Relaxed structures: SrTiO3

In SrTiO3, one Sr atom in 8 was replaced by Rh, Re or Ir. All runs used one cell of 40 atoms, in which the atoms and the lattice relaxed.

Rh substituting for Sr in SrTiO3 (Pm-3m), 1 in 8, spin-polarized, relaxed in HSE06 (doubtful: the cell's symmetry or starting geometry may have kept it from a lower structure):
{"group": "Pm-3m", "cell": {"a": 7.772}, "sites": [["O", "12i", 0, 0.2489, 0.2489], ["O", "12j", 0.2492, 0.2492, 0.5], ["Rh", "1a", 0, 0, 0], ["Sr", "1b", 0.5, 0.5, 0.5], ["Sr", "3c", 0, 0.5, 0.5], ["Sr", "3d", 0, 0, 0.5], ["Ti", "8g", 0.2489, 0.2489, 0.2489]]}

Rh substituting for Sr in SrTiO3 (Pm-3m), 1 in 8, spin-polarized, relaxed in PBEsol (doubtful: the cell's symmetry or starting geometry may have kept it from a lower structure):
{"group": "Pm-3m", "cell": {"a": 7.765}, "sites": [["O", "12i", 0, 0.2497, 0.2497], ["O", "12j", 0.2494, 0.2494, 0.5], ["Rh", "1a", 0, 0, 0], ["Sr", "1b", 0.5, 0.5, 0.5], ["Sr", "3c", 0, 0.5, 0.5], ["Sr", "3d", 0, 0, 0.5], ["Ti", "8g", 0.2489, 0.2489, 0.2489]]}

Rh substituting for Sr in SrTiO3 (Pm-3m), 1 in 8, spin-polarized, relaxed in r2SCAN (doubtful: the cell's symmetry or starting geometry may have kept it from a lower structure):
{"group": "Pm-3m", "cell": {"a": 7.796}, "sites": [["O", "12i", 0, 0.2493, 0.2493], ["O", "12j", 0.2493, 0.2493, 0.5], ["Rh", "1a", 0, 0, 0], ["Sr", "1b", 0.5, 0.5, 0.5], ["Sr", "3c", 0, 0.5, 0.5], ["Sr", "3d", 0, 0, 0.5], ["Ti", "8g", 0.2489, 0.2489, 0.2489]]}

Rh substituting for Sr in SrTiO3 (Pm-3m), 1 in 8, spin-polarized, relaxed in r2SCAN+rVV10 (doubtful: the cell's symmetry or starting geometry may have kept it from a lower structure):
{"group": "Pm-3m", "cell": {"a": 7.776}, "sites": [["O", "12i", 0, 0.2492, 0.2492], ["O", "12j", 0.2493, 0.2493, 0.5], ["Rh", "1a", 0, 0, 0], ["Sr", "1b", 0.5, 0.5, 0.5], ["Sr", "3c", 0, 0.5, 0.5], ["Sr", "3d", 0, 0, 0.5], ["Ti", "8g", 0.2489, 0.2489, 0.2489]]}

Re substituting for Sr in SrTiO3 (Pm-3m), 1 in 8, spin-polarized, relaxed in HSE06 (doubtful: the cell's symmetry or starting geometry may have kept it from a lower structure):
{"group": "Pm-3m", "cell": {"a": 7.778}, "sites": [["O", "12i", 0, 0.2497, 0.2497], ["O", "12j", 0.2495, 0.2495, 0.5], ["Re", "1a", 0, 0, 0], ["Sr", "1b", 0.5, 0.5, 0.5], ["Sr", "3c", 0, 0.5, 0.5], ["Sr", "3d", 0, 0, 0.5], ["Ti", "8g", 0.2493, 0.2493, 0.2493]]}

Re substituting for Sr in SrTiO3 (Pm-3m), 1 in 8, spin-polarized, relaxed in PBEsol (doubtful: the cell's symmetry or starting geometry may have kept it from a lower structure):
{"group": "Pm-3m", "cell": {"a": 7.769}, "sites": [["O", "12i", 0, 0.2493, 0.2493], ["O", "12j", 0.2493, 0.2493, 0.5], ["Re", "1a", 0, 0, 0], ["Sr", "1b", 0.5, 0.5, 0.5], ["Sr", "3c", 0, 0.5, 0.5], ["Sr", "3d", 0, 0, 0.5], ["Ti", "8g", 0.2492, 0.2492, 0.2492]]}

Re substituting for Sr in SrTiO3 (Pm-3m), 1 in 8, spin-polarized, relaxed in r2SCAN (doubtful: the cell's symmetry or starting geometry may have kept it from a lower structure):
{"group": "Pm-3m", "cell": {"a": 7.803}, "sites": [["O", "12i", 0, 0.2497, 0.2497], ["O", "12j", 0.2495, 0.2495, 0.5], ["Re", "1a", 0, 0, 0], ["Sr", "1b", 0.5, 0.5, 0.5], ["Sr", "3c", 0, 0.5, 0.5], ["Sr", "3d", 0, 0, 0.5], ["Ti", "8g", 0.2493, 0.2493, 0.2493]]}

Re substituting for Sr in SrTiO3 (Pm-3m), 1 in 8, spin-polarized, relaxed in r2SCAN+rVV10 (doubtful: the cell's symmetry or starting geometry may have kept it from a lower structure):
{"group": "Pm-3m", "cell": {"a": 7.783}, "sites": [["O", "12i", 0, 0.2497, 0.2497], ["O", "12j", 0.2495, 0.2495, 0.5], ["Re", "1a", 0, 0, 0], ["Sr", "1b", 0.5, 0.5, 0.5], ["Sr", "3c", 0, 0.5, 0.5], ["Sr", "3d", 0, 0, 0.5], ["Ti", "8g", 0.2493, 0.2493, 0.2493]]}

Ir substituting for Sr in SrTiO3 (Pm-3m), 1 in 8, spin-polarized, relaxed in HSE06 (doubtful: the cell's symmetry or starting geometry may have kept it from a lower structure):
{"group": "Pm-3m", "cell": {"a": 7.773}, "sites": [["Ir", "1a", 0, 0, 0], ["O", "12i", 0, 0.2496, 0.2496], ["O", "12j", 0.2494, 0.2494, 0.5], ["Sr", "1b", 0.5, 0.5, 0.5], ["Sr", "3c", 0, 0.5, 0.5], ["Sr", "3d", 0, 0, 0.5], ["Ti", "8g", 0.2491, 0.2491, 0.2491]]}

Ir substituting for Sr in SrTiO3 (Pm-3m), 1 in 8, spin-polarized, relaxed in PBEsol (doubtful: the cell's symmetry or starting geometry may have kept it from a lower structure):
{"group": "Pm-3m", "cell": {"a": 7.766}, "sites": [["Ir", "1a", 0, 0, 0], ["O", "12i", 0, 0.25, 0.25], ["O", "12j", 0.2494, 0.2494, 0.5], ["Sr", "1b", 0.5, 0.5, 0.5], ["Sr", "3c", 0, 0.5, 0.5], ["Sr", "3d", 0, 0, 0.5], ["Ti", "8g", 0.249, 0.249, 0.249]]}

Ir substituting for Sr in SrTiO3 (Pm-3m), 1 in 8, spin-polarized, relaxed in r2SCAN (doubtful: the cell's symmetry or starting geometry may have kept it from a lower structure):
{"group": "Pm-3m", "cell": {"a": 7.798}, "sites": [["Ir", "1a", 0, 0, 0], ["O", "12i", 0, 0.2498, 0.2498], ["O", "12j", 0.2495, 0.2495, 0.5], ["Sr", "1b", 0.5, 0.5, 0.5], ["Sr", "3c", 0, 0.5, 0.5], ["Sr", "3d", 0, 0, 0.5], ["Ti", "8g", 0.2491, 0.2491, 0.2491]]}

Ir substituting for Sr in SrTiO3 (Pm-3m), 1 in 8, spin-polarized, relaxed in r2SCAN+rVV10 (doubtful: the cell's symmetry or starting geometry may have kept it from a lower structure):
{"group": "Pm-3m", "cell": {"a": 7.778}, "sites": [["Ir", "1a", 0, 0, 0], ["O", "12i", 0, 0.2498, 0.2498], ["O", "12j", 0.2495, 0.2495, 0.5], ["Sr", "1b", 0.5, 0.5, 0.5], ["Sr", "3c", 0, 0.5, 0.5], ["Sr", "3d", 0, 0, 0.5], ["Ti", "8g", 0.2491, 0.2491, 0.2491]]}
